Relaxed structures: Cu2CoSiO5

In Cu2CoSiO5, one Co atom in 4 was replaced by Cr, Fe or In. All runs used one cell of 36 atoms, in which the atoms and the lattice relaxed.

Cu2CoSiO5 (C2/m), spin-polarized, relaxed in r2SCAN:
{"group": "C2/m", "cell": {"a": 9.454, "b": 6.215, "c": 7.912, "beta": 118.21}, "sites": [["Co", "4h", 0, 0.266, 0.5], ["Cu", "4e", 0.25, 0.25, 0], ["Cu", "4i", 0.1117, 0, 0.1993], ["O", "4i", 0.0661, 0.5, 0.3702], ["O", "4i", 0.1078, 0, 0.4377], ["O", "4i", 0.1261, 0, 0.9673], ["O", "8j", 0.2459, 0.2195, 0.7467], ["Si", "4i", 0.2287, 0.5, 0.3505]]}

Cr substituting for Co in Cu2CoSiO5 (C2/m), 1 in 4, spin-polarized, relaxed in r2SCAN:
36
Lattice="0 -6.2214 0 -0.8654 3.1107 -7.058 9.4087 0 0.1187" pbc="T T T"
Cu 6.173 -1.581 -6.967
Cu 1.491 1.574 -7.018
O 2.519 0.012 -6.844
O 7.23 -3.129 -6.71
Cu -0.613 -3.042 -5.633
Cu 4.095 0.014 -5.642
O 5.202 -1.763 -5.192
O 0.594 -1.362 -5.157
O 5.265 1.727 -5.177
O 0.678 1.37 -5.109
Si 4.648 -3.136 -4.51
Si -0.035 0.004 -4.52
O 3.024 -3.19 -4.336
O 7.769 0.01 -4.316
O 3.134 0.064 -3.982
O 7.868 -3.102 -3.856
Cr 1.919 -4.618 -3.499
Co 1.919 -1.654 -3.499
Co 6.624 -1.457 -3.44
Co 6.624 1.462 -3.44
O 5.38 -3.102 -3.024
O 0.705 0.064 -3.016
O 0.815 -3.19 -2.662
O 5.478 0.01 -2.564
Si 3.874 0.004 -2.479
Si 8.599 -3.136 -2.37
O 3.161 -4.851 -1.89
O 3.245 -1.362 -1.842
O 7.982 -4.495 -1.703
O 8.045 -1.763 -1.688
Cu 4.452 -3.042 -1.365
Cu 9.153 0.014 -1.237
O 6.018 -3.129 -0.17
O 1.32 0.012 -0.155
Cu 2.348 -4.647 0.02
Cu 7.075 -1.581 0.087

Cr substituting for Co in Cu2CoSiO5 (C2/m), 1 in 4, spin-polarized, relaxed in PBEsol:
36
Lattice="0 -6.052 0 -0.8922 3.026 -7.1357 9.4207 0 0.1543" pbc="T T T"
Cu 1.464 1.53 -7.084
Cu 6.153 -1.535 -7.016
O 2.525 0.012 -6.907
O 7.24 -3.037 -6.756
Cu -0.648 -2.951 -5.697
Cu 4.048 0.04 -5.689
O 5.303 -1.669 -5.183
O 5.356 1.633 -5.175
O 0.65 -1.387 -5.143
O 0.695 1.37 -5.129
Si 4.703 -3.049 -4.512
Si -0.008 -0.004 -4.539
O 3.067 -3.095 -4.389
O 7.794 -0.006 -4.358
O 3.109 0.074 -4.04
O 7.828 -3.027 -3.899
Cr 1.909 -4.451 -3.529
Co 1.909 -1.638 -3.529
Co 6.619 -1.352 -3.452
Co 6.619 1.336 -3.452
O 5.411 -3.027 -3.005
O 0.709 0.074 -3.019
O 0.751 -3.095 -2.67
Si 3.826 -0.004 -2.519
O 5.445 -0.006 -2.547
Si 8.536 -3.049 -2.392
O 3.124 -4.682 -1.93
O 3.168 -1.387 -1.916
O 7.883 -4.419 -1.73
O 7.936 -1.669 -1.721
Cu 4.466 -2.951 -1.362
Cu 9.191 0.04 -1.215
O 1.293 0.012 -0.152
O 5.999 -3.037 -0.148
Cu 2.354 -4.522 0.025
Cu 7.086 -1.535 0.112

Fe substituting for Co in Cu2CoSiO5 (C2/m), 1 in 4, spin-polarized, relaxed in PBEsol (doubtful):
36
Lattice="0 -5.9471 0 -0.933 2.9735 -7.1089 9.5477 0 0.1919" pbc="T T T"
Cu 1.434 1.529 -7.04
Cu 6.211 1.435 -6.948
O 2.562 0.054 -6.819
O 7.339 -3.038 -6.711
Cu -0.694 -2.864 -5.698
Cu 4.088 -0.079 -5.613
O 0.684 -1.381 -5.204
O 0.71 1.367 -5.164
O 5.473 -1.605 -5.124
O 5.464 1.589 -5.105
Si 0.02 -0.006 -4.551
Si 4.812 -2.979 -4.472
O 3.182 -2.968 -4.449
O 7.942 0 -4.364
O 3.152 -0.021 -3.98
O 7.911 -2.959 -3.87
Fe 1.92 -4.19 -3.506
Co 1.92 -1.691 -3.506
Co 6.694 -1.25 -3.41
Co 6.694 1.252 -3.41
O 5.477 -2.959 -2.951
O 0.689 -0.021 -3.033
O 0.658 -2.968 -2.563
Si 3.821 -0.006 -2.462
O 5.447 0 -2.457
Si 8.576 -2.979 -2.349
O 3.13 -4.58 -1.849
O 3.157 -1.381 -1.809
O 7.924 -4.358 -1.716
O 7.915 -1.605 -1.697
Cu 4.535 -2.864 -1.315
Cu 9.301 -0.079 -1.207
O 1.279 0.054 -0.193
O 6.049 -3.038 -0.11
Cu 2.407 -4.418 0.027
Cu 7.177 -4.512 0.127

In substituting for Co in Cu2CoSiO5 (C2/m), 1 in 4, spin-polarized, relaxed in r2SCAN:
36
Lattice="0 -6.3191 0 -0.8615 3.1595 -7.0347 9.4605 0 0.1057" pbc="T T T"
Cu 1.526 -1.568 -6.994
Cu 6.212 1.551 -6.941
O 2.542 0.028 -6.798
O 7.258 -3.203 -6.72
Cu -0.628 -3.067 -5.644
Cu 4.155 -0.086 -5.612
O 5.317 -1.779 -5.175
O 0.568 -1.395 -5.182
O 0.571 1.331 -5.199
O 5.275 1.788 -5.171
Si -0.092 -0.034 -4.558
Si 4.718 -3.149 -4.514
O 3.084 -3.093 -4.397
O 7.766 -0.01 -4.341
O 7.914 -3.154 -3.863
O 3.228 -0.009 -3.933
In 1.934 -4.608 -3.491
Co 1.934 -1.603 -3.491
Co 6.665 -1.487 -3.438
Co 6.665 1.485 -3.438
O 5.415 -3.154 -3.013
O 0.641 -0.009 -3.049
O 0.784 -3.093 -2.585
O 5.563 -0.01 -2.535
Si 8.611 -3.149 -2.362
Si 3.961 -0.034 -2.424
O 3.297 -4.988 -1.782
O 3.301 -1.395 -1.8
O 8.054 -4.532 -1.705
O 8.012 -1.779 -1.701
Cu 4.497 -3.067 -1.338
Cu 9.175 -0.086 -1.264
O 6.071 -3.203 -0.156
O 1.327 0.028 -0.184
Cu 2.342 -1.568 0.012
Cu 7.117 -4.768 0.064

In substituting for Co in Cu2CoSiO5 (C2/m), 1 in 4, spin-polarized, relaxed in PBEsol (doubtful):
36
Lattice="0 -6.1992 0 -0.884 3.0996 -7.0851 9.4623 0 0.1365" pbc="T T T"
Cu 1.516 -1.517 -7.04
Cu 6.178 1.497 -6.959
O 2.542 0.057 -6.835
O 7.255 -3.175 -6.744
Cu -0.668 -2.969 -5.69
Cu 4.1 -0.127 -5.643
O 5.404 -1.709 -5.168
O 0.598 -1.416 -5.179
O 0.58 1.33 -5.214
O 5.354 1.716 -5.155
Si -0.078 -0.04 -4.572
Si 4.765 -3.088 -4.51
O 3.122 -3.011 -4.441
O 7.766 -0.018 -4.363
O 3.21 -0.014 -3.969
O 7.868 -3.091 -3.889
In 1.924 -4.475 -3.508
Co 1.924 -1.569 -3.508
Co 6.655 -1.4 -3.44
Co 6.655 1.396 -3.44
O 5.441 -3.091 -2.991
O 0.637 -0.014 -3.048
O 0.725 -3.011 -2.576
O 5.543 -0.018 -2.517
Si 8.545 -3.088 -2.371
Si 3.925 -0.04 -2.445
O 3.267 -4.869 -1.803
O 3.249 -1.416 -1.838
O 7.956 -4.483 -1.726
O 7.906 -1.709 -1.712
Cu 4.516 -2.969 -1.327
Cu 9.21 -0.127 -1.238
O 1.305 0.057 -0.182
O 6.054 -3.175 -0.137
Cu 2.331 -1.517 0.023
Cu 7.131 -4.702 0.079
